Relaxed structures: Ni4ZnPb

In Ni4ZnPb, every Ni atom was replaced by Co or Pd. Each began in the structure of Ni4ZnPb, and the atoms and the lattice relaxed within its symmetry.

Pd4ZnPb (P-6m2), held on the lattice of Ni4ZnPb, relaxed in PBE:
{"group": "P-6m2", "cell": {"a": 4.252, "c": 5.218}, "sites": [["Pb", "1d", "1/3", "2/3", 0.5], ["Pd", "1c", "1/3", "2/3", 0], ["Pd", "1f", "2/3", "1/3", 0.5], ["Pd", "2g", 0, 0, 0.2437], ["Zn", "1e", "2/3", "1/3", 0]]}
